Relaxed structures: Li4SSe

In Li4SSe, one S atom in 4 was replaced by N, P or Cl. All runs used one cell of 24 atoms, in which the atoms and the lattice relaxed.

Li4SSe (P4/mmm), relaxed in MS-PBEl (VASP):
{"group": "P4/mmm", "cell": {"a": 4.15, "c": 5.892}, "sites": [["Li", "4i", 0, 0.5, 0.2562], ["S", "1d", 0.5, 0.5, 0.5], ["Se", "1a", 0, 0, 0]]}

Li4SSe (P4/mmm), relaxed in LDA (SIESTA):
{"group": "P4/mmm", "cell": {"a": 4.066, "c": 5.762}, "sites": [["Li", "4i", 0, 0.5, 0.2581], ["S", "1d", 0.5, 0.5, 0.5], ["Se", "1a", 0, 0, 0]]}

N substituting for S in Li4SSe (P4/mmm), 1 in 4, spin-polarized, relaxed in r2SCAN (VASP):
{"group": "I4/mmm", "cell": {"a": 8.131, "c": 11.432}, "sites": [["Li", "16n", 0, 0.2399, 0.1118], ["Li", "16n", 0, 0.2517, 0.3786], ["N", "2a", 0, 0, 0], ["S", "2b", 0, 0, 0.5], ["S", "4c", 0, 0.5, 0], ["Se", "8f", 0.25, 0.25, 0.25]]}

N substituting for S in Li4SSe (P4/mmm), 1 in 4, spin-polarized, relaxed in PBEsol (Quantum ESPRESSO):
{"group": "I4/mmm", "cell": {"a": 8.058, "c": 11.42}, "sites": [["Li", "16n", 0, 0.2336, 0.3893], ["Li", "16n", 0, 0.2526, 0.1212], ["N", "2b", 0, 0, 0.5], ["S", "2a", 0, 0, 0], ["S", "4c", 0, 0.5, 0], ["Se", "8f", 0.25, 0.25, 0.25]]}

N substituting for S in Li4SSe (P4/mmm), 1 in 4, spin-polarized, relaxed in MS-PBEl (VASP):
{"group": "I4/mmm", "cell": {"a": 8.18, "c": 11.514}, "sites": [["Li", "16n", 0, 0.2405, 0.3873], ["Li", "16n", 0, 0.2524, 0.1225], ["N", "2b", 0, 0, 0.5], ["S", "2a", 0, 0, 0], ["S", "4c", 0, 0.5, 0], ["Se", "8f", 0.25, 0.25, 0.25]]}

N substituting for S in Li4SSe (P4/mmm), 1 in 4, spin-polarized, relaxed in LDA (SIESTA):
{"group": "I4/mmm", "cell": {"a": 7.976, "c": 11.346}, "sites": [["Li", "16n", 0, 0.2299, 0.3897], ["Li", "16n", 0, 0.2536, 0.1216], ["N", "2b", 0, 0, 0.5], ["S", "2a", 0, 0, 0], ["S", "4c", 0, 0.5, 0], ["Se", "8f", 0.25, 0.25, 0.25]]}

P substituting for S in Li4SSe (P4/mmm), 1 in 4, spin-polarized, relaxed in r2SCAN (VASP):
{"group": "I4/mmm", "cell": {"a": 8.333, "c": 11.603}, "sites": [["Li", "16n", 0, 0.2489, 0.379], ["Li", "16n", 0, 0.2578, 0.1193], ["P", "2a", 0, 0, 0], ["S", "2b", 0, 0, 0.5], ["S", "4c", 0, 0.5, 0], ["Se", "8f", 0.25, 0.25, 0.25]]}

P substituting for S in Li4SSe (P4/mmm), 1 in 4, spin-polarized, relaxed in PBEsol (Quantum ESPRESSO):
{"group": "I4/mmm", "cell": {"a": 8.267, "c": 11.584}, "sites": [["Li", "16n", 0, 0.2489, 0.1206], ["Li", "16n", 0, 0.256, 0.38], ["P", "2b", 0, 0, 0.5], ["S", "2a", 0, 0, 0], ["S", "4c", 0, 0.5, 0], ["Se", "8f", 0.25, 0.25, 0.25]]}

P substituting for S in Li4SSe (P4/mmm), 1 in 4, spin-polarized, relaxed in MS-PBEl (VASP):
{"group": "I4/mmm", "cell": {"a": 8.393, "c": 11.677}, "sites": [["Li", "16n", 0, 0.2476, 0.3789], ["Li", "16n", 0, 0.2573, 0.1187], ["P", "2a", 0, 0, 0], ["S", "2b", 0, 0, 0.5], ["S", "4c", 0, 0.5, 0], ["Se", "8f", 0.25, 0.25, 0.25]]}

P substituting for S in Li4SSe (P4/mmm), 1 in 4, spin-polarized, relaxed in LDA (SIESTA):
{"group": "I4/mmm", "cell": {"a": 8.191, "c": 11.504}, "sites": [["Li", "16n", 0, 0.2491, 0.3793], ["Li", "16n", 0, 0.2549, 0.1206], ["P", "2a", 0, 0, 0], ["S", "2b", 0, 0, 0.5], ["S", "4c", 0, 0.5, 0], ["Se", "8f", 0.25, 0.25, 0.25]]}

Cl substituting for S in Li4SSe (P4/mmm), 1 in 4, relaxed in r2SCAN (VASP) (doubtful):
{"group": "I4/mmm", "cell": {"a": 8.282, "c": 11.701}, "sites": [["Cl", "2a", 0, 0, 0], ["Li", "16n", 0, 0.2461, 0.382], ["Li", "16n", 0, 0.2674, 0.1273], ["S", "2b", 0, 0, 0.5], ["S", "4c", 0, 0.5, 0], ["Se", "8f", 0.25, 0.25, 0.25]]}

Cl substituting for S in Li4SSe (P4/mmm), 1 in 4, relaxed in PBEsol (Quantum ESPRESSO):
{"group": "I4/mmm", "cell": {"a": 8.251, "c": 11.661}, "sites": [["Cl", "2a", 0, 0, 0], ["Li", "16n", 0, 0.2463, 0.3822], ["Li", "16n", 0, 0.2676, 0.1266], ["S", "2b", 0, 0, 0.5], ["S", "4c", 0, 0.5, 0], ["Se", "8f", 0.25, 0.25, 0.25]]}

Cl substituting for S in Li4SSe (P4/mmm), 1 in 4, relaxed in MS-PBEl (VASP):
{"group": "I4/mmm", "cell": {"a": 8.352, "c": 11.812}, "sites": [["Cl", "2b", 0, 0, 0.5], ["Li", "16n", 0, 0.2457, 0.1175], ["Li", "16n", 0, 0.2674, 0.3722], ["S", "2a", 0, 0, 0], ["S", "4c", 0, 0.5, 0], ["Se", "8f", 0.25, 0.25, 0.25]]}

Cl substituting for S in Li4SSe (P4/mmm), 1 in 4, relaxed in LDA (SIESTA):
{"group": "I4/mmm", "cell": {"a": 8.185, "c": 11.561}, "sites": [["Cl", "2a", 0, 0, 0], ["Li", "16n", 0, 0.2468, 0.3822], ["Li", "16n", 0, 0.2665, 0.1259], ["S", "2b", 0, 0, 0.5], ["S", "4c", 0, 0.5, 0], ["Se", "8f", 0.25, 0.25, 0.25]]}
